Relaxed structures: NbSe2

Biaxial strain was applied to a sheet of NbSe2 in its plane. Positive strain is tensile. Only the atoms relaxed in the strained cells.

A sheet of NbSe2, +1.2% biaxial strain in its plane, relaxed in PBEsol (VASP):
3
Lattice="3.4616 0 0 -1.7308 2.9979 0 0 0 16.3556" pbc="T T F"
Se 0 1.999 6.519
Nb 0 0 8.178
Se 0 1.999 9.836

A sheet of NbSe2, +2.4% biaxial strain in its plane, relaxed in PBEsol (VASP):
3
Lattice="3.5027 0 0 -1.7513 3.0334 0 0 0 16.3556" pbc="T T F"
Se 0 2.022 6.533
Nb 0 0 8.178
Se 0 2.022 9.823

A sheet of NbSe2, +3.6% biaxial strain in its plane, relaxed in PBEsol (VASP):
3
Lattice="3.5437 0 0 -1.7719 3.069 0 0 0 16.3556" pbc="T T F"
Se 0 2.046 6.546
Nb 0 0 8.178
Se 0 2.046 9.81
